Computed properties of WNi2Co (Ama2)

This crystal was derived from MoIr2Co (Amm2) by replacing Mo by W, then relaxing it anew from a structure of space group Ama2, then replacing Ir by Ni.

Method
The geometry is from PBEsol (our DFT code, 420 eV cutoff) under symmetry constraints. Values from the hybrid HSE06 (our DFT code) and the machine-learned potential MACE-MPA-0 follow a separate relaxation.

Computing times, on virtual CPUs of a shared AMD EPYC server
Method | k-points | One run
PBEsol (our DFT code) | 8×7×7 | 55 s on 1 CPU
v2-sregTM (VASP) | 8×7×7 | not given
r2SCAN (our DFT code) | 8×7×7 | 45 s on 1 CPU
HSE06 (our DFT code) | 7×6×6 | 77 s on 4 CPUs
RPA@r2SCAN (VASP) | n/a | not given
MACE-MPA-0 | n/a | under 1 s on 1 CPU
One run is the wall time to compute the 8-atom cell from scratch, at fixed geometry with those k-points, plus any analysis of its bands, orbitals and charges, which differs between methods. The RPA's time for a cell covers about twenty starts of its program, on the primitive cell and several k-meshes, which count as one run.

The properties listed below are for a state with no moment on Co or Ni. HSE06 tends to make a metal's bands too wide and its moments too large, so a GGA is often nearer to measurement. The density of states is a broadened average over interpolated bands, and can be 20% or more from the value at the Fermi level itself.

Structure
The crystal is orthorhombic (Ama2). Its primitive cell in extended XYZ format, in Å:
8
Lattice="4.159 0 0 0 4.3309 2.5276 0 -4.3309 2.5276" pbc="T T T"
Co 3.119 -0.743 1.221
Co 1.04 0.743 1.221
W 3.119 -2.918 2.495
W 1.04 2.918 2.495
Ni 3.119 1.413 2.485
Ni 1.04 -1.413 2.485
Ni 3.119 -0.729 3.723
Ni 1.04 0.729 3.723

Properties
Formation energy (eV/atom): PBEsol gives −0.102, HSE06 gives 0.271, MACE-MPA-0 gives −0.076
Volume per atom (Å³): PBEsol gives 11.38, HSE06 gives 11.34, MACE-MPA-0 gives 11.79
Bulk modulus (GPa): MACE-MPA-0 gives 251
Density of states within 0.4 eV of E_F (states/eV per atom): PBEsol gives 0.81, HSE06 gives 0.46
Shear modulus (GPa): MACE-MPA-0 gives 114
Debye temperature from elasticity (K): MACE-MPA-0 gives 438

It has no band gap in PBEsol, and the states at the Fermi level are mainly Ni d, Co d and W d. It has none in HSE06 either.

Stability
At 0 K, r2SCAN in our DFT code finds no imaginary vibration at the zone centre. The RPA's numerical error is about 5 meV per atom in a crystal with a clear gap and 15 in one without, or at times three times that, so it doesn't resolve smaller differences. Its formation energies count from magnetic elements whose own energies can be 0.1 to 0.2 eV per atom off. In RPA@r2SCAN (VASP), at the PBEsol geometry and so with some strain energy, this crystal's formation energy from the elements is 0.026 eV/atom.